Relaxed structures: GaAlTeO6

In GaAlTeO6, every Te atom was replaced by Se or W. Each began in the structure of GaAlTeO6, and the atoms and the lattice relaxed within its symmetry.

GaAlSeO6 (P-421m), held on the lattice of GaAlTeO6, relaxed in PBE:
{"group": "P-42_1m", "cell": {"a": 4.567, "c": 8.974}, "sites": [["Al", "2c", 0, 0.5, 0.5831], ["Ga", "2c", 0, 0.5, 0.9134], ["O", "4e", 0.1858, 0.3142, 0.0969], ["O", "4e", 0.1875, 0.3125, 0.4131], ["O", "4e", 0.2041, 0.2959, 0.742], ["Se", "2c", 0, 0.5, 0.2559]]}
